Relaxed structures: MgCd3Sn2O8

One point defect at a time was put into MgCd3Sn2O8: Cd-on-Mg antisite; O interstitial. The perfect cell has 56 atoms. Its lattice was held, and the atoms relaxed.

MgCd3Sn2O8 (Pm), relaxed in r2SCAN+D3(BJ):
{"group": "Pm", "cell": {"a": 5.472, "b": 3.154, "c": 9.801, "beta": 90.04}, "sites": [["Cd", "1b", 0.0567, 0.5, 0.325], ["Cd", "1b", 0.5561, 0.5, 0.1738], ["Cd", "1b", 0.936, 0.5, 0.6849], ["Mg", "1b", 0.4396, 0.5, 0.8215], ["O", "1a", 0.1671, 0, 0.8068], ["O", "1a", 0.3638, 0, 0.3105], ["O", "1a", 0.621, 0, 0.7048], ["O", "1a", 0.863, 0, 0.1864], ["O", "1b", 0.2426, 0.5, 0.0311], ["O", "1b", 0.2596, 0.5, 0.5452], ["O", "1b", 0.7367, 0.5, 0.4662], ["O", "1b", 0.7602, 0.5, 0.9441], ["Sn", "1a", 0.001, 0, 0.9927], ["Sn", "1a", 0.4966, 0, 0.507]]}

A neutral Cd-on-Mg antisite in MgCd3Sn2O8 (Pm), 56-atom cell, relaxed in HSE06:
56
Lattice="-5.4622 6.3178 0.0064 -5.4622 -6.3178 0.0064 5.4508 0 9.885" pbc="T T T"
O -4.121 -4.738 0.348
O -4.159 -1.564 0.356
O -4.209 1.579 0.381
O -4.159 4.723 0.356
Cd -7.899 -1.592 1.739
Cd -2.437 -1.567 1.733
Cd -7.904 1.579 1.748
Cd -2.432 1.579 1.728
O -6.216 -3.158 1.848
O -6.25 0 1.837
O -0.754 -0.001 1.842
O -6.25 3.159 1.837
O -3.497 -3.164 3.094
O -8.959 0.005 3.101
O -3.494 0.009 3.088
O -3.494 3.15 3.088
Cd -5.163 -1.576 3.209
Cd 0.3 -1.583 3.203
Cd -5.169 1.579 3.206
Cd 0.293 1.579 3.219
O -6.916 -1.592 4.579
O -1.454 -1.567 4.573
O -6.904 1.579 4.624
O -1.445 1.579 4.608
Sn -2.747 -3.152 4.996
Sn -2.754 0.003 5.006
Sn 2.715 -0.007 4.989
Sn -2.754 3.156 5.006
O -4.04 -1.576 5.382
O 1.422 -1.583 5.375
O -4.045 1.579 5.39
O 1.439 1.579 5.417
Cd -5.795 -1.579 6.748
Cd -0.333 -1.58 6.742
Cd -5.785 1.579 6.781
Cd -0.357 1.579 6.771
O -2.015 -3.074 6.906
O 3.447 -0.085 6.899
O -2.07 0.009 6.939
O -2.07 3.15 6.939
O 0.929 -3.172 8.018
O 0.841 -0.089 7.992
O -4.534 0.013 8.024
O 0.841 3.248 7.992
Mg 2.413 -1.61 8.103
Mg -3.049 -1.549 8.109
Mg -3.058 1.579 8.121
Cd 2.399 1.579 8.137
O -1.312 1.579 9.309
O -1.24 -4.738 9.406
O -1.332 -1.599 9.36
O -1.332 4.758 9.36
Sn 0.025 -3.151 9.844
Sn -0.042 -0.011 9.826
Sn -0.042 3.17 9.826
Sn -5.437 -0.007 9.85

A neutral Cd-on-Mg antisite in MgCd3Sn2O8 (Pm), 56-atom cell, relaxed in PBEsol:
56
Lattice="-5.4778 6.3323 0.0045 -5.4778 -6.3323 0.0045 5.4698 0 9.8318" pbc="T T T"
O -4.108 -4.749 0.301
O -4.135 -1.567 0.304
O -4.135 4.734 0.304
O -4.201 1.583 0.367
Cd -7.908 -1.596 1.722
Cd -2.43 -1.57 1.717
Cd -7.911 1.583 1.721
Cd -2.419 1.583 1.716
O -6.209 -3.162 1.868
O -6.246 -0.003 1.859
O -0.731 -0.004 1.863
O -6.246 3.169 1.859
O -3.486 -3.172 3.042
O -8.964 0.006 3.046
O -3.484 0.009 3.041
O -3.484 3.157 3.041
Cd -5.161 -1.578 3.196
Cd 0.317 -1.588 3.191
Cd -5.168 1.583 3.19
Cd 0.311 1.583 3.207
O -6.917 -1.595 4.568
O -1.439 -1.571 4.564
O -6.903 1.583 4.616
O -1.429 1.583 4.599
Sn -2.753 -3.159 4.964
Sn -2.758 0.003 4.98
Sn 2.725 -0.007 4.96
Sn -2.758 3.163 4.98
O -4.067 -1.58 5.332
O 1.41 -1.586 5.328
O -4.071 1.583 5.343
O 1.427 1.583 5.365
Cd -5.827 -1.581 6.703
Cd -0.349 -1.585 6.699
Cd -5.821 1.583 6.736
Cd -0.366 1.583 6.733
O -2.042 -3.075 6.897
O 3.436 -0.091 6.892
O -2.093 0.009 6.934
O -2.093 3.157 6.934
O 0.9 -3.178 7.937
O 0.824 -0.078 7.917
O -4.578 0.012 7.941
O 0.824 3.244 7.917
Mg -3.074 -1.56 8.084
Mg 2.404 -1.606 8.079
Mg -3.083 1.583 8.081
Cd 2.397 1.583 8.093
O -1.346 -1.601 9.333
O -1.333 1.583 9.287
O -1.346 4.767 9.333
O -1.269 -4.749 9.388
Sn 0.026 -3.158 9.789
Sn -5.452 -0.008 9.794
Sn -0.036 -0.01 9.775
Sn -0.036 3.176 9.775

A neutral Cd-on-Mg antisite in MgCd3Sn2O8 (Pm), 56-atom cell, relaxed in r2SCAN:
56
Lattice="-5.4846 6.3271 0.0035 -5.4846 -6.3271 0.0035 5.4783 0 9.8504" pbc="T T T"
O -4.127 -4.745 0.322
O -4.16 -1.566 0.33
O -4.16 4.73 0.33
O -4.221 1.582 0.376
Cd -7.919 -1.595 1.727
Cd -2.434 -1.568 1.724
Cd -7.922 1.582 1.729
Cd -2.426 1.582 1.717
O -6.258 -0.002 1.846
O -6.258 3.166 1.846
O -6.222 -3.163 1.854
O -0.737 -0.001 1.851
O -3.494 -3.169 3.062
O -8.979 0.006 3.066
O -3.491 0.009 3.059
O -3.491 3.154 3.059
Cd -5.171 -1.578 3.196
Cd 0.314 -1.586 3.193
Cd -5.178 1.582 3.192
Cd 0.307 1.582 3.21
O -6.939 -1.595 4.563
O -1.454 -1.569 4.56
O -6.925 1.582 4.611
O -1.445 1.582 4.596
Sn -2.756 -3.156 4.974
Sn -2.764 0.004 4.988
Sn 2.728 -0.008 4.97
Sn -2.764 3.16 4.988
O -4.062 -1.578 5.349
O 1.423 -1.585 5.345
O -4.067 1.582 5.36
O 1.441 1.582 5.389
Cd -5.828 -1.58 6.715
Cd -0.343 -1.583 6.711
Cd -0.363 1.582 6.745
Cd -5.822 1.582 6.751
O -2.039 -3.072 6.896
O 3.445 -0.091 6.892
O -2.091 0.009 6.932
O -2.091 3.154 6.932
O 0.835 -0.085 7.947
O 0.835 3.249 7.947
O 0.919 -3.175 7.968
O -4.566 0.011 7.972
Mg -3.069 -1.554 8.092
Mg 2.415 -1.61 8.088
Mg -3.078 1.582 8.095
Cd 2.403 1.582 8.108
O -1.339 -1.601 9.336
O -1.323 1.582 9.288
O -1.339 4.765 9.336
O -1.249 -4.745 9.381
Sn 0.031 -3.156 9.806
Sn -5.454 -0.008 9.81
Sn -0.035 -0.011 9.791
Sn -0.035 3.175 9.791

A neutral Cd-on-Mg antisite in MgCd3Sn2O8 (Pm), 56-atom cell, relaxed in r2SCAN+D3(BJ):
56
Lattice="-5.4717 6.3082 0.0018 -5.4717 -6.3082 0.0018 5.4685 0 9.7991" pbc="T T T"
O -4.113 -4.731 0.314
O -4.146 -1.561 0.323
O -4.146 4.715 0.323
O -4.21 1.577 0.375
Cd -7.896 -1.591 1.714
Cd -2.424 -1.563 1.712
Cd -7.899 1.577 1.714
Cd -2.416 1.577 1.706
O -6.203 -3.154 1.848
O -6.24 -0.003 1.841
O -0.731 0 1.846
O -6.24 3.157 1.841
O -3.483 -3.16 3.038
O -8.954 0.006 3.039
O -3.479 0.01 3.036
O -3.479 3.144 3.036
Cd -5.153 -1.573 3.178
Cd 0.318 -1.582 3.176
Cd -5.161 1.577 3.173
Cd 0.311 1.577 3.194
O -6.919 -1.59 4.535
O -1.448 -1.564 4.534
O -6.905 1.577 4.584
O -1.438 1.577 4.571
Sn -2.748 -3.146 4.946
Sn 2.723 -0.008 4.944
Sn -2.756 0.004 4.962
Sn -2.756 3.15 4.962
O -4.053 -1.574 5.319
O 1.419 -1.58 5.317
O -4.058 1.577 5.332
O 1.437 1.577 5.36
Cd -5.816 -1.575 6.676
Cd -0.344 -1.579 6.675
Cd -5.811 1.577 6.714
Cd -0.363 1.577 6.71
O -2.036 -3.062 6.864
O 3.436 -0.092 6.863
O -2.086 0.009 6.902
O -2.086 3.145 6.902
O 0.916 -3.165 7.918
O 0.834 -0.084 7.898
O -4.555 0.01 7.919
O 0.834 3.238 7.898
Mg 2.409 -1.604 8.047
Mg -3.063 -1.55 8.049
Mg -3.072 1.577 8.051
Cd 2.397 1.577 8.067
O -1.321 1.577 9.24
O -1.245 -4.731 9.331
O -1.336 -1.597 9.286
O -1.336 4.751 9.286
Sn -0.032 -0.011 9.739
Sn -0.032 3.165 9.739
Sn 0.035 -3.146 9.753
Sn -5.437 -0.008 9.755

A neutral O interstitial in MgCd3Sn2O8 (Pm), 56-atom cell, relaxed in HSE06:
57
Lattice="-5.4622 6.3178 0.0064 -5.4622 -6.3178 0.0064 5.4508 0 9.885" pbc="T T T"
Sn -5.39 -3.311 0.028
O -4.086 -4.846 0.342
O -4.286 -1.61 0.388
O -4.121 1.598 0.378
O -4.307 4.714 0.588
Cd -2.468 -1.614 1.705
Cd -7.921 -1.643 1.828
O -6.273 -0.06 1.784
Cd -7.908 1.528 1.79
Cd -2.426 1.561 1.783
O -6.283 3.079 1.848
O -6.144 -3.298 1.937
O -0.835 -0.03 1.852
O -3.49 -3.137 3.12
O -8.967 -0.024 3.148
O -3.563 -0.047 3.103
O -3.518 3.146 3.126
Cd -5.194 -1.624 3.205
Cd 0.267 -1.606 3.158
Cd -5.185 1.556 3.225
Cd 0.311 1.524 3.277
O -6.909 -1.592 4.614
O -1.435 -1.576 4.593
O -6.919 1.552 4.595
O -1.48 1.596 4.561
Sn -2.717 -3.171 5.002
Sn -2.748 0.012 4.971
Sn 2.707 -0.007 5.04
Sn -2.772 3.147 5.034
O -4.07 1.572 5.389
O 1.426 1.587 5.41
O 1.437 -1.584 5.457
O -3.948 -1.589 5.572
Cd -0.333 -1.558 6.779
Cd -5.772 1.56 6.819
Cd -0.313 1.601 6.798
Cd -0.388 4.726 6.771
O -2.009 -3.179 6.922
O 3.435 -0.001 6.943
O -2.035 0.101 6.851
O -2.067 3.157 6.952
Mg -3.147 -1.571 7.75
O -4.538 -0.062 8.033
O 0.992 0.011 8.039
O 0.934 3.184 8.033
O 0.916 -3.175 8.067
Mg 2.4 -1.596 8.08
Mg -3.016 1.515 8.159
Mg 2.461 1.632 8.19
O -1.534 -1.087 8.953
O -1.259 -4.86 9.343
O -1.252 1.613 9.288
O -1.371 4.695 9.352
O -1.738 -2.321 9.645
Sn 0.037 0.059 9.829
Sn -0.011 3.16 9.847
Sn -0.02 6.239 9.849

A neutral O interstitial in MgCd3Sn2O8 (Pm), 56-atom cell, relaxed in PBEsol:
57
Lattice="-5.4778 6.3323 0.0045 -5.4778 -6.3323 0.0045 5.4698 0 9.8318" pbc="T T T"
Sn -5.401 -3.314 0.026
O -4.069 -4.855 0.3
O -4.245 -1.61 0.317
O -4.103 1.603 0.332
O -4.279 4.728 0.546
Cd -2.455 -1.614 1.694
Cd -7.923 -1.645 1.832
O -6.26 -0.071 1.803
Cd -7.907 1.535 1.755
Cd -2.414 1.567 1.755
O -0.808 -0.026 1.882
O -6.269 3.087 1.875
O -6.136 -3.294 1.952
O -3.549 -0.048 3.045
O -3.475 -3.146 3.064
O -8.964 -0.019 3.096
O -3.506 3.14 3.08
Cd -5.185 -1.629 3.218
Cd 0.292 -1.612 3.161
Cd -5.185 1.551 3.207
Cd 0.332 1.523 3.258
O -6.914 -1.597 4.606
O -1.418 -1.579 4.588
O -6.913 1.551 4.593
O -1.456 1.603 4.56
Sn -2.75 0.013 4.935
Sn -2.719 -3.18 4.968
Sn 2.715 -0.008 5.018
Sn -2.78 3.152 5.01
O -4.096 1.571 5.338
O 1.414 -1.589 5.391
O 1.417 1.591 5.363
O -3.984 -1.593 5.505
Cd -0.351 -1.563 6.742
Cd -0.334 1.605 6.745
Cd -0.409 4.734 6.735
O -2.069 0.106 6.84
Cd -5.807 1.561 6.767
O -2.04 -3.19 6.91
O 3.419 -0.003 6.945
O -2.098 3.165 6.95
Mg -3.179 -1.576 7.727
O 0.961 0.021 7.95
O 0.887 -3.187 7.982
O -4.582 -0.061 7.956
O 0.907 3.193 7.956
Mg 2.38 -1.597 8.078
Mg -3.042 1.524 8.116
Mg 2.454 1.636 8.147
O -1.552 -1.086 8.902
O -1.283 -4.869 9.326
O -1.279 1.618 9.274
O -1.391 4.707 9.336
O -1.756 -2.339 9.608
Sn 0.041 0.059 9.772
Sn -0.005 3.169 9.799
Sn -0.017 6.255 9.801

A neutral O interstitial in MgCd3Sn2O8 (Pm), 56-atom cell, relaxed in r2SCAN:
57
Lattice="-5.4846 6.3271 0.0035 -5.4846 -6.3271 0.0035 5.4783 0 9.8504" pbc="T T T"
Sn -5.412 -3.311 0.021
O -4.09 -4.847 0.315
O -4.275 -1.611 0.344
O -4.122 1.602 0.35
O -4.302 4.723 0.564
Cd -2.46 -1.613 1.698
Cd -7.934 -1.642 1.824
O -6.268 -0.064 1.797
Cd -7.921 1.532 1.763
Cd -2.419 1.568 1.763
O -6.15 -3.287 1.939
O -0.809 -0.023 1.868
O -6.284 3.087 1.859
O -3.484 -3.15 3.083
O -8.978 -0.022 3.112
O -3.55 -0.046 3.062
O -3.513 3.14 3.097
Cd -5.194 -1.627 3.216
Cd 0.29 -1.61 3.16
Cd -5.193 1.553 3.211
Cd 0.327 1.524 3.263
O -6.936 -1.596 4.605
O -1.435 -1.58 4.581
O -6.936 1.551 4.591
O -1.472 1.6 4.558
Sn -2.756 0.011 4.946
Sn -2.726 -3.178 4.978
Sn 2.718 -0.008 5.025
Sn -2.784 3.149 5.018
O 1.427 -1.588 5.41
O -4.091 1.569 5.355
O 1.428 1.588 5.382
O -3.984 -1.592 5.511
Cd -0.399 4.731 6.747
Cd -0.346 -1.56 6.752
O -2.066 0.097 6.839
Cd -5.81 1.56 6.782
Cd -0.329 1.603 6.762
O -2.038 -3.181 6.91
O 3.427 -0.004 6.944
O -2.097 3.16 6.949
Mg -3.167 -1.578 7.751
O 0.897 -3.179 8.011
O -4.57 -0.065 7.984
O 0.972 0.015 7.984
O 0.923 3.191 7.985
Mg 2.395 -1.597 8.083
Mg -3.036 1.518 8.131
Mg 2.464 1.633 8.163
O -1.557 -1.068 8.939
O -1.27 -4.869 9.324
O -1.265 1.616 9.273
O -1.378 4.704 9.335
O -1.758 -2.349 9.604
Sn 0.045 0.059 9.794
Sn -0.002 3.167 9.814
Sn -0.011 6.25 9.816

A neutral O interstitial in MgCd3Sn2O8 (Pm), 56-atom cell, relaxed in r2SCAN+D3(BJ):
57
Lattice="-5.4717 6.3082 0.0018 -5.4717 -6.3082 0.0018 5.4685 0 9.7991" pbc="T T T"
Sn -5.4 -3.299 0.018
O -4.077 -4.831 0.305
O -4.256 -1.606 0.332
O -4.107 1.598 0.341
O -4.279 4.711 0.545
Cd -2.448 -1.608 1.686
Cd -7.895 1.527 1.743
Cd -2.406 1.565 1.748
Cd -7.908 -1.636 1.813
O -6.244 -0.064 1.797
O -6.132 -3.27 1.931
O -0.797 -0.022 1.865
O -6.26 3.081 1.854
O -3.533 -0.044 3.033
O -3.469 -3.146 3.055
Cd 0.297 -1.606 3.147
O -8.951 -0.021 3.086
O -3.5 3.128 3.075
Cd -5.173 -1.622 3.207
Cd -5.176 1.547 3.193
Cd 0.332 1.519 3.245
O -1.464 1.596 4.536
O -6.919 -1.593 4.58
O -1.429 -1.576 4.555
O -6.914 1.545 4.567
Sn -2.719 -3.168 4.949
Sn -2.748 0.009 4.916
Sn 2.712 -0.009 5.001
Sn -2.778 3.139 4.992
O -4.082 1.562 5.325
O 1.42 -1.583 5.38
O 1.425 1.583 5.355
O -3.985 -1.589 5.463
Cd -0.35 -1.554 6.717
Cd -5.8 1.555 6.742
Cd -0.332 1.597 6.724
Cd -0.398 4.716 6.711
O -2.065 0.092 6.808
O -2.038 -3.168 6.878
O 3.415 -0.004 6.918
O -2.096 3.149 6.921
Mg -3.16 -1.576 7.729
O -4.56 -0.063 7.931
O 0.965 0.015 7.933
O 0.919 3.18 7.934
O 0.891 -3.167 7.958
Mg 2.387 -1.592 8.043
Mg -3.031 1.515 8.086
Mg 2.457 1.627 8.118
O -1.561 -1.055 8.91
O -1.264 1.611 9.23
O -1.269 -4.854 9.277
O -1.374 4.691 9.287
O -1.76 -2.352 9.543
Sn 0.051 0.059 9.745
Sn 0.002 3.158 9.761
Sn -0.006 6.233 9.763
